Relaxed structures: In3Al2AsP4

In In3Al2AsP4, one In atom in 9 (site 1 of 3) was replaced by Ti, Cd or Hg. All runs used one cell of 30 atoms, in which the atoms and the lattice relaxed.

In3Al2AsP4 (P1), relaxed in PBE (VASP):
30
Lattice="4.111 0.0057 -5.8156 8.2194 -0.0049 5.8137 -2.0553 -10.278 -2.8975" pbc="T T T"
P 2.056 -10.242 -8.619
In 2.056 -8.079 -7.234
As 4.111 -4.249 -5.95
P 4.111 -8.109 -5.702
Al 4.111 -6.156 -4.352
In 4.11 -2.123 -4.343
P 2.056 -6.057 -3.04
P 6.166 -6.057 -3.041
P 2.055 -10.247 -2.804
P 6.165 -10.247 -2.805
P 2.055 -2.163 -2.815
P 6.165 -2.163 -2.816
Al 2.055 -4.177 -1.55
Al 6.165 -4.177 -1.551
Al 10.275 -4.177 -1.551
In 2.055 -8.085 -1.419
In 6.165 -8.084 -1.42
In 2.055 -0.003 -1.415
In 6.165 -0.003 -1.416
In 10.275 -0.003 -1.417
As 4.11 -4.255 -0.135
As 8.22 -4.254 -0.136
P 4.11 -8.115 0.113
P 8.22 -8.115 0.112
Al 4.11 -6.161 1.463
Al 8.22 -6.161 1.463
In 4.109 -2.129 1.472
In 8.219 -2.128 1.471
P 6.165 -6.062 2.774
P 6.164 -2.168 2.999

Ti substituting for In (site 1 of 3) in In3Al2AsP4 (P1), 1 in 9, spin-polarized, relaxed in PBE (VASP):
30
Lattice="4.0883 0.0053 -5.8101 8.1784 -0.0066 5.8114 -2.0436 -10.241 -2.8953" pbc="T T T"
P 2.039 -10.208 -8.602
In 2.024 -8.05 -7.224
As 4.09 -4.242 -5.937
P 4.098 -8.091 -5.707
In -0.013 -10.23 -4.315
In 8.167 -10.218 -4.307
Al 4.096 -6.148 -4.341
In 4.093 -2.12 -4.331
P 6.135 -6.127 -3.003
P 2.041 -6.044 -3.046
P 2.041 -10.211 -2.808
P 6.141 -2.178 -2.798
P 2.04 -2.149 -2.812
P 6.128 -10.104 -2.738
Al 2.037 -4.166 -1.556
Al 6.134 -4.204 -1.548
Al 10.223 -4.154 -1.544
In 2.083 -8.059 -1.416
Ti 6.151 -8.058 -1.429
In 6.143 -0.01 -1.408
As 4.082 -4.252 -0.136
As 8.177 -4.224 -0.123
P 4.212 -8.083 0.055
P 8.081 -8.077 0.068
Al 4.091 -6.16 1.46
Al 8.166 -6.141 1.464
In 4.085 -2.129 1.462
In 8.174 -2.088 1.467
P 6.129 -6.036 2.783
P 6.127 -2.145 3.002

Cd substituting for In (site 1 of 3) in In3Al2AsP4 (P1), 1 in 9, relaxed in PBE (VASP):
30
Lattice="4.0942 0.0129 -5.8209 8.1926 -0.0078 5.8239 -2.0527 -10.2806 -2.8916" pbc="T T T"
P 2.035 -10.24 -8.619
In 2.02 -8.081 -7.22
As 4.086 -4.242 -5.956
P 4.092 -8.103 -5.697
In 4.087 -2.116 -4.352
In -0.002 -10.26 -4.318
In 4.113 -10.272 -4.305
In 8.157 -10.265 -4.311
Al 4.109 -6.143 -4.342
P 2.056 -6.059 -3.025
P 6.138 -6.041 -3.047
P 6.133 -10.251 -2.772
P 2.052 -10.248 -2.79
P 2.041 -2.157 -2.811
P 6.141 -2.149 -2.818
Al 6.146 -4.177 -1.569
Al 10.23 -4.18 -1.551
Al 2.049 -4.173 -1.544
In 2.067 -8.085 -1.395
Cd 6.138 -8.051 -1.438
As 4.105 -4.257 -0.132
As 8.185 -4.279 -0.123
P 4.105 -8.126 0.135
P 8.173 -8.123 0.131
Al 4.074 -6.173 1.473
Al 8.197 -6.19 1.483
In 4.1 -2.13 1.471
In 8.192 -2.129 1.451
P 6.136 -6.08 2.79
P 6.148 -2.175 3.008

Hg substituting for In (site 1 of 3) in In3Al2AsP4 (P1), 1 in 9, relaxed in PBE (VASP):
30
Lattice="4.0983 0.0125 -5.8182 8.197 -0.0095 5.8185 -2.0518 -10.277 -2.8888" pbc="T T T"
P 2.041 -10.238 -8.613
In 2.023 -8.08 -7.219
As 4.093 -4.242 -5.952
P 4.098 -8.104 -5.694
In -0.002 -10.26 -4.314
In 4.116 -10.27 -4.3
In 8.169 -10.265 -4.307
Al 4.108 -6.145 -4.34
In 4.093 -2.118 -4.345
P 2.057 -6.059 -3.025
P 6.145 -6.04 -3.049
P 2.055 -10.247 -2.79
P 6.142 -10.241 -2.768
P 2.044 -2.159 -2.811
P 6.149 -2.152 -2.816
Al 6.152 -4.177 -1.561
Al 2.05 -4.174 -1.542
Al 10.24 -4.179 -1.549
In 2.068 -8.085 -1.399
Hg 6.14 -8.031 -1.444
As 4.107 -4.258 -0.134
As 8.193 -4.275 -0.126
P 4.109 -8.127 0.131
P 8.178 -8.123 0.126
Al 4.085 -6.172 1.47
Al 8.2 -6.185 1.479
In 4.102 -2.132 1.471
In 8.198 -2.126 1.453
P 6.142 -6.079 2.788
P 6.152 -2.175 3.004
